Relaxed structures: Pd7Pb

Hydrostatic pressure was applied to Pd7Pb. The atoms and the lattice relaxed at each pressure.

Pd7Pb (Fm-3m), relaxed in BEEF-vdW (VASP):
{"group": "Fm-3m", "cell": {"a": 8.129}, "sites": [["Pb", "4b", 0, 0, 0.5], ["Pd", "4a", 0, 0, 0], ["Pd", "24d", 0, 0.25, 0.25]]}

Pd7Pb (Fm-3m), relaxed in r2SCAN+SOC (our DFT code):
{"group": "Fm-3m", "cell": {"a": 7.974}, "sites": [["Pb", "4b", 0, 0, 0.5], ["Pd", "4a", 0, 0, 0], ["Pd", "24d", 0, 0.25, 0.25]]}

Pd7Pb (Fm-3m), at 2 GPa, relaxed in r2SCAN (our DFT code):
{"group": "Fm-3m", "cell": {"a": 7.944}, "sites": [["Pb", "4b", 0, 0, 0.5], ["Pd", "4a", 0, 0, 0], ["Pd", "24d", 0, 0.25, 0.25]]}

Pd7Pb (Fm-3m), at 2 GPa, relaxed in PBEsol (our DFT code):
{"group": "Fm-3m", "cell": {"a": 7.881}, "sites": [["Pb", "4b", 0, 0, 0.5], ["Pd", "4a", 0, 0, 0], ["Pd", "24d", 0, 0.25, 0.25]]}

Pd7Pb (Fm-3m), at 2 GPa, relaxed in BEEF-vdW (VASP):
{"group": "Fm-3m", "cell": {"a": 8.089}, "sites": [["Pb", "4b", 0, 0, 0.5], ["Pd", "4a", 0, 0, 0], ["Pd", "24d", 0, 0.25, 0.25]]}

Pd7Pb (Fm-3m), at 2 GPa, relaxed in r2SCAN+SOC (our DFT code):
{"group": "Fm-3m", "cell": {"a": 7.942}, "sites": [["Pb", "4b", 0, 0, 0.5], ["Pd", "4a", 0, 0, 0], ["Pd", "24d", 0, 0.25, 0.25]]}

Pd7Pb (Fm-3m), at 2 GPa, relaxed in HSE06 (our DFT code):
{"group": "Fm-3m", "cell": {"a": 7.938}, "sites": [["Pb", "4b", 0, 0, 0.5], ["Pd", "4a", 0, 0, 0], ["Pd", "24d", 0, 0.25, 0.25]]}

Pd7Pb (Fm-3m), at 4 GPa, relaxed in r2SCAN (our DFT code):
{"group": "Fm-3m", "cell": {"a": 7.915}, "sites": [["Pb", "4b", 0, 0, 0.5], ["Pd", "4a", 0, 0, 0], ["Pd", "24d", 0, 0.25, 0.25]]}

Pd7Pb (Fm-3m), at 4 GPa, relaxed in PBEsol (our DFT code):
{"group": "Fm-3m", "cell": {"a": 7.855}, "sites": [["Pb", "4b", 0, 0, 0.5], ["Pd", "4a", 0, 0, 0], ["Pd", "24d", 0, 0.25, 0.25]]}

Pd7Pb (Fm-3m), at 4 GPa, relaxed in BEEF-vdW (VASP):
{"group": "Fm-3m", "cell": {"a": 8.051}, "sites": [["Pb", "4b", 0, 0, 0.5], ["Pd", "4a", 0, 0, 0], ["Pd", "24d", 0, 0.25, 0.25]]}

Pd7Pb (Fm-3m), at 4 GPa, relaxed in r2SCAN+SOC (our DFT code):
{"group": "Fm-3m", "cell": {"a": 7.913}, "sites": [["Pb", "4b", 0, 0, 0.5], ["Pd", "4a", 0, 0, 0], ["Pd", "24d", 0, 0.25, 0.25]]}

Pd7Pb (Fm-3m), at 4 GPa, relaxed in HSE06 (our DFT code):
{"group": "Fm-3m", "cell": {"a": 7.908}, "sites": [["Pb", "4b", 0, 0, 0.5], ["Pd", "4a", 0, 0, 0], ["Pd", "24d", 0, 0.25, 0.25]]}

Pd7Pb (Fm-3m), at 6 GPa, relaxed in r2SCAN (our DFT code):
{"group": "Fm-3m", "cell": {"a": 7.887}, "sites": [["Pb", "4b", 0, 0, 0.5], ["Pd", "4a", 0, 0, 0], ["Pd", "24d", 0, 0.25, 0.25]]}

Pd7Pb (Fm-3m), at 6 GPa, relaxed in PBEsol (our DFT code):
{"group": "Fm-3m", "cell": {"a": 7.829}, "sites": [["Pb", "4b", 0, 0, 0.5], ["Pd", "4a", 0, 0, 0], ["Pd", "24d", 0, 0.25, 0.25]]}

Pd7Pb (Fm-3m), at 6 GPa, relaxed in BEEF-vdW (VASP):
{"group": "Fm-3m", "cell": {"a": 8.017}, "sites": [["Pb", "4b", 0, 0, 0.5], ["Pd", "4a", 0, 0, 0], ["Pd", "24d", 0, 0.25, 0.25]]}

Pd7Pb (Fm-3m), at 6 GPa, relaxed in r2SCAN+SOC (our DFT code):
{"group": "Fm-3m", "cell": {"a": 7.886}, "sites": [["Pb", "4b", 0, 0, 0.5], ["Pd", "4a", 0, 0, 0], ["Pd", "24d", 0, 0.25, 0.25]]}

Pd7Pb (Fm-3m), at 6 GPa, relaxed in HSE06 (our DFT code):
{"group": "Fm-3m", "cell": {"a": 7.88}, "sites": [["Pb", "4b", 0, 0, 0.5], ["Pd", "4a", 0, 0, 0], ["Pd", "24d", 0, 0.25, 0.25]]}

Pd7Pb (Fm-3m), at 8 GPa, relaxed in r2SCAN (our DFT code):
{"group": "Fm-3m", "cell": {"a": 7.861}, "sites": [["Pb", "4b", 0, 0, 0.5], ["Pd", "4a", 0, 0, 0], ["Pd", "24d", 0, 0.25, 0.25]]}

Pd7Pb (Fm-3m), at 8 GPa, relaxed in PBEsol (our DFT code):
{"group": "Fm-3m", "cell": {"a": 7.806}, "sites": [["Pb", "4b", 0, 0, 0.5], ["Pd", "4a", 0, 0, 0], ["Pd", "24d", 0, 0.25, 0.25]]}

Pd7Pb (Fm-3m), at 8 GPa, relaxed in BEEF-vdW (VASP):
{"group": "Fm-3m", "cell": {"a": 7.985}, "sites": [["Pb", "4b", 0, 0, 0.5], ["Pd", "4a", 0, 0, 0], ["Pd", "24d", 0, 0.25, 0.25]]}

Pd7Pb (Fm-3m), at 8 GPa, relaxed in r2SCAN+SOC (our DFT code):
{"group": "Fm-3m", "cell": {"a": 7.859}, "sites": [["Pb", "4b", 0, 0, 0.5], ["Pd", "4a", 0, 0, 0], ["Pd", "24d", 0, 0.25, 0.25]]}

Pd7Pb (Fm-3m), at 8 GPa, relaxed in HSE06 (our DFT code):
{"group": "Fm-3m", "cell": {"a": 7.853}, "sites": [["Pb", "4b", 0, 0, 0.5], ["Pd", "4a", 0, 0, 0], ["Pd", "24d", 0, 0.25, 0.25]]}
